Relaxed structures: ZrO2

In ZrO2, a fraction x of the Zr atoms was replaced by Hf. Every composition used one cell of 12 atoms with 4 of these sites, and the atoms and the lattice relaxed.

ZrO2 (P4/nbm), unstable to distortion according to a learned potential, relaxed in HSE06:
{"group": "P4/nbm", "origin": 2, "cell": {"a": 5.109, "c": 5.075}, "sites": [["O", "8m", 0.0301, 0.5301, 0.2448], ["Zr", "2a", 0.25, 0.25, 0], ["Zr", "2d", 0.25, 0.75, 0.5]]}

ZrO2 (P4/nbm), unstable to distortion according to a learned potential, relaxed in PBEsol:
{"group": "P4/nbm", "origin": 2, "cell": {"a": 5.101, "c": 5.07}, "sites": [["O", "8m", 0.0291, 0.5291, 0.2448], ["Zr", "2a", 0.25, 0.25, 0], ["Zr", "2d", 0.25, 0.75, 0.5]]}

ZrO2 (P4/nbm), unstable to distortion according to a learned potential, relaxed in r2SCAN:
{"group": "P4/nbm", "origin": 2, "cell": {"a": 5.131, "c": 5.094}, "sites": [["O", "8m", 0.0311, 0.5311, 0.2444], ["Zr", "2a", 0.25, 0.25, 0], ["Zr", "2d", 0.25, 0.75, 0.5]]}

HfZr3O8 (P422), unstable to distortion according to a learned potential, relaxed in PBEsol:
{"group": "P422", "cell": {"a": 5.095, "c": 5.066}, "sites": [["Hf", "1a", 0, 0, 0], ["O", "8p", 0.2201, 0.2786, 0.2442], ["Zr", "1c", 0.5, 0.5, 0], ["Zr", "2f", 0, 0.5, 0.5]]}

HfZr3O8 (P422), unstable to distortion according to a learned potential, relaxed in r2SCAN:
{"group": "P422", "cell": {"a": 5.121, "c": 5.087}, "sites": [["Hf", "1a", 0, 0, 0], ["O", "8p", 0.2182, 0.2802, 0.2437], ["Zr", "1c", 0.5, 0.5, 0], ["Zr", "2f", 0, 0.5, 0.5]]}

HfZrO4 (P4/nbm), unstable to distortion according to a learned potential, relaxed in HSE06:
{"group": "P4/nbm", "origin": 2, "cell": {"a": 5.101, "c": 5.069}, "sites": [["Hf", "2a", 0.25, 0.25, 0], ["O", "8m", 0.0303, 0.5303, 0.2439], ["Zr", "2d", 0.25, 0.75, 0.5]]}

HfZrO4 (P4/nbm), unstable to distortion according to a learned potential, relaxed in PBEsol:
{"group": "P4/nbm", "origin": 2, "cell": {"a": 5.088, "c": 5.061}, "sites": [["Hf", "2a", 0.25, 0.25, 0], ["O", "8m", 0.0293, 0.5293, 0.2436], ["Zr", "2d", 0.25, 0.75, 0.5]]}

HfZrO4 (P4/nbm), unstable to distortion according to a learned potential, relaxed in r2SCAN:
{"group": "P4/nbm", "origin": 2, "cell": {"a": 5.111, "c": 5.08}, "sites": [["Hf", "2a", 0.25, 0.25, 0], ["O", "8m", 0.0308, 0.5308, 0.243], ["Zr", "2d", 0.25, 0.75, 0.5]]}

Hf3ZrO8 (P-42m), unstable to distortion according to a learned potential, relaxed in HSE06:
{"group": "P-42m", "cell": {"a": 5.098, "c": 5.064}, "sites": [["Hf", "1c", 0, 0, 0.5], ["Hf", "2e", 0, 0.5, 0], ["O", "4n", 0.22, 0.22, 0.2472], ["O", "4n", 0.2803, 0.2803, 0.7585], ["Zr", "1b", 0.5, 0.5, 0.5]]}

HfO2 (P4/nbm), unstable to distortion according to a learned potential, relaxed in HSE06:
{"group": "P4/nbm", "origin": 2, "cell": {"a": 5.096, "c": 5.058}, "sites": [["Hf", "2a", 0.25, 0.25, 0], ["Hf", "2d", 0.25, 0.75, 0.5], ["O", "8m", 0.0303, 0.5303, 0.2447]]}

HfO2 (P4/nbm), unstable to distortion according to a learned potential, relaxed in PBEsol:
{"group": "P4/nbm", "origin": 2, "cell": {"a": 5.083, "c": 5.046}, "sites": [["Hf", "2a", 0.25, 0.25, 0], ["Hf", "2d", 0.25, 0.75, 0.5], ["O", "8m", 0.0305, 0.5305, 0.2444]]}

HfO2 (P4/nbm), unstable to distortion according to a learned potential, relaxed in r2SCAN:
{"group": "P4/nbm", "origin": 2, "cell": {"a": 5.102, "c": 5.059}, "sites": [["Hf", "2a", 0.25, 0.25, 0], ["Hf", "2d", 0.25, 0.75, 0.5], ["O", "8m", 0.032, 0.532, 0.2441]]}
